Relaxed structures: Cu2FeSnSe4

Biaxial strain was applied to Cu2FeSnSe4 in the (100) plane. Positive strain is tensile. Indices refer to the conventional cell of the ordered crystal (Fmm2). On the tetragonal axes of the simpler crystal in which Fe and Sn aren't told apart, (100) is of the type {100}. The atoms and the rest of the lattice relaxed, so that the only stress is the imposed one.

Cu2FeSnSe4 (Fmm2), spin-polarized, relaxed in PBE (VASP):
{"group": "Fmm2", "cell": {"a": 8.148, "b": 8.156, "c": 11.35}, "sites": [["Cu", "8b", 0.25, 0.25, 0.2502], ["Fe", "4a", 0, 0, 0.9993], ["Se", "8c", 0, 0.2311, 0.8666], ["Se", "8d", 0.2296, 0, 0.1333], ["Sn", "4a", 0, 0, 0.5004]]}

Cu2FeSnSe4 (Fmm2), -0.8% biaxial strain in the (100) plane, spin-polarized, relaxed in PBE (VASP):
{"group": "Fmm2", "cell": {"a": 8.09, "b": 8.204, "c": 11.259}, "sites": [["Cu", "8b", 0.25, 0.25, 0.2488], ["Fe", "4a", 0, 0, 0.0007], ["Se", "8c", 0, 0.2291, 0.8673], ["Se", "8d", 0.2318, 0, 0.1344], ["Sn", "4a", 0, 0, 0.4984]]}

Cu2FeSnSe4 (Fmm2), -1.6% biaxial strain in the (100) plane, spin-polarized, relaxed in PBE (VASP):
{"group": "Fmm2", "cell": {"a": 8.025, "b": 8.261, "c": 11.168}, "sites": [["Cu", "8b", 0.25, 0.25, 0.2478], ["Fe", "4a", 0, 0, 0.0008], ["Se", "8c", 0, 0.2284, 0.8679], ["Se", "8d", 0.2325, 0, 0.1354], ["Sn", "4a", 0, 0, 0.497]]}

Cu2FeSnSe4 (Fmm2), -2.4% biaxial strain in the (100) plane, spin-polarized, relaxed in PBE (VASP):
{"group": "Fmm2", "cell": {"a": 7.96, "b": 8.322, "c": 11.077}, "sites": [["Cu", "8b", 0.25, 0.25, 0.2467], ["Fe", "4a", 0, 0, 0.0009], ["Se", "8c", 0, 0.2276, 0.8686], ["Se", "8d", 0.2333, 0, 0.1365], ["Sn", "4a", 0, 0, 0.4955]]}

Cu2FeSnSe4 (Fmm2), -2.4% biaxial strain in the (100) plane, other dimensions held, spin-polarized, relaxed in PBE (VASP):
{"group": "Fmm2", "cell": {"a": 7.96, "b": 8.148, "c": 11.077}, "sites": [["Cu", "8b", 0.25, 0.25, 0.248], ["Fe", "4a", 0, 0, 0.001], ["Se", "8c", 0, 0.2282, 0.8676], ["Se", "8d", 0.2324, 0, 0.1354], ["Sn", "4a", 0, 0, 0.4972]]}
